Relaxed structures: BaAu3Ga2

One point defect at a time was put into BaAu3Ga2: Ga vacancy; Ba vacancy; H interstitial. The perfect cell has 36 atoms. Its lattice was held, and the atoms relaxed.

BaAu3Ga2 (P6/mmm), relaxed in r2SCAN:
{"group": "P6/mmm", "cell": {"a": 6.221, "c": 3.901}, "sites": [["Au", "3g", 0, 0.5, 0.5], ["Ba", "1a", 0, 0, 0], ["Ga", "2c", "1/3", "2/3", 0]]}

A neutral Ga vacancy in BaAu3Ga2 (P6/mmm), 36-atom cell, relaxed in r2SCAN:
{"group": "R32", "cell": {"a": 10.775, "c": 23.408}, "sites": [["Au", "18f", 0.0027, 0.1596, 0.5828], ["Au", "18f", 0.0058, 0.1735, 0.2507], ["Au", "18f", 0.006, 0.169, 0.9152], ["Ba", "9d", 0, 0.6667, 0], ["Ba", "9e", 0, 0.6729, 0.5], ["Ga", "3a", 0, 0, 0], ["Ga", "6c", 0, 0, 0.1692], ["Ga", "6c", 0, 0, 0.3308], ["Ga", "9d", 0, 0.3299, 0], ["Ga", "9e", 0, 0.3247, 0.5]]}

A neutral Ga vacancy in BaAu3Ga2 (P6/mmm), 36-atom cell, relaxed in PBEsol:
{"group": "R32", "cell": {"a": 10.59, "c": 23.511}, "sites": [["Au", "18f", 0.0008, 0.1593, 0.5818], ["Au", "18f", 0.0018, 0.1675, 0.9157], ["Au", "18f", 0.0029, 0.1709, 0.2507], ["Ba", "9d", 0, 0.667, 0], ["Ba", "9e", 0, 0.6734, 0.5], ["Ga", "3a", 0, 0, 0], ["Ga", "6c", 0, 0, 0.1684], ["Ga", "6c", 0, 0, 0.332], ["Ga", "9d", 0, 0.332, 0], ["Ga", "9e", 0, 0.3273, 0.5]]}

A neutral Ba vacancy in BaAu3Ga2 (P6/mmm), 36-atom cell, relaxed in r2SCAN:
{"group": "R-3m", "cell": {"a": 10.775, "c": 23.408}, "sites": [["Au", "18h", 0.0016, 0.5008, 0.0693], ["Au", "18h", 0.0166, 0.5083, 0.2486], ["Au", "18h", 0.0519, 0.5259, 0.4281], ["Ba", "3b", 0, 0, 0.5], ["Ba", "6c", 0, 0, 0.1364], ["Ba", "6c", 0, 0, 0.3303], ["Ga", "18f", 0, 0.3009, 0], ["Ga", "18g", 0, 0.3208, 0.5]]}

A neutral Ba vacancy in BaAu3Ga2 (P6/mmm), 36-atom cell, relaxed in PBEsol:
{"group": "R-3m", "cell": {"a": 10.59, "c": 23.511}, "sites": [["Au", "18h", 0.0011, 0.5005, 0.0707], ["Au", "18h", 0.0183, 0.5092, 0.2483], ["Au", "18h", 0.0403, 0.5202, 0.4249], ["Ba", "3b", 0, 0, 0.5], ["Ba", "6c", 0, 0, 0.144], ["Ba", "6c", 0, 0, 0.3308], ["Ga", "18f", 0, 0.301, 0], ["Ga", "18g", 0, 0.3222, 0.5]]}

A neutral H interstitial in BaAu3Ga2 (P6/mmm), 36-atom cell, relaxed in r2SCAN:
{"group": "C2", "cell": {"a": 16.8, "b": 10.775, "c": 9.979, "beta": 119.7}, "sites": [["Au", "2a", 0, 0.2538, 0], ["Au", "2b", 0, 0.7571, 0.5], ["Au", "4c", 0.0822, 0.0022, 0.6657], ["Au", "4c", 0.0825, 0.0029, 0.1653], ["Au", "4c", 0.0827, 0.5024, 0.6699], ["Au", "4c", 0.086, 0.4969, 0.178], ["Au", "4c", 0.1705, 0.2491, 0.8317], ["Au", "4c", 0.1723, 0.7533, 0.3427], ["Au", "4c", 0.2483, 0.5034, 0.5018], ["Au", "4c", 0.2492, 0.5032, 0.0023], ["Ba", "4c", 0.0832, 0.2541, 0.417], ["Ba", "4c", 0.0839, 0.7525, 0.9163], ["Ba", "4c", 0.2494, 0.2522, 0.2499], ["Ga", "4c", 0.0832, 0.589, 0.4227], ["Ga", "4c", 0.0839, 0.0874, 0.9164], ["Ga", "4c", 0.0851, 0.9205, 0.4164], ["Ga", "4c", 0.0867, 0.4092, 0.917], ["Ga", "4c", 0.249, 0.0818, 0.7455], ["Ga", "4c", 0.2492, 0.9212, 0.2467], ["H", "2a", 0, 0.5851, 0]]}

A neutral H interstitial in BaAu3Ga2 (P6/mmm), 36-atom cell, relaxed in PBEsol:
{"group": "C2", "cell": {"a": 16.825, "b": 10.59, "c": 9.94, "beta": 120.73}, "sites": [["Au", "2a", 0, 0.2529, 0], ["Au", "2b", 0, 0.7557, 0.5], ["Au", "4c", 0.0818, 0.0021, 0.6665], ["Au", "4c", 0.0819, 0.5026, 0.67], ["Au", "4c", 0.0825, 0.0023, 0.1662], ["Au", "4c", 0.0869, 0.4978, 0.1794], ["Au", "4c", 0.1695, 0.2502, 0.8318], ["Au", "4c", 0.1715, 0.7533, 0.3396], ["Au", "4c", 0.2492, 0.503, 0.0019], ["Au", "4c", 0.2494, 0.5029, 0.5021], ["Ba", "4c", 0.083, 0.2537, 0.4169], ["Ba", "4c", 0.0842, 0.7524, 0.9163], ["Ba", "4c", 0.2493, 0.2524, 0.2498], ["Ga", "4c", 0.0843, 0.0869, 0.9175], ["Ga", "4c", 0.0846, 0.589, 0.4241], ["Ga", "4c", 0.0849, 0.9194, 0.4175], ["Ga", "4c", 0.0858, 0.4107, 0.9184], ["Ga", "4c", 0.2481, 0.0823, 0.7456], ["Ga", "4c", 0.2498, 0.9219, 0.2474], ["H", "2a", 0, 0.5843, 0]]}
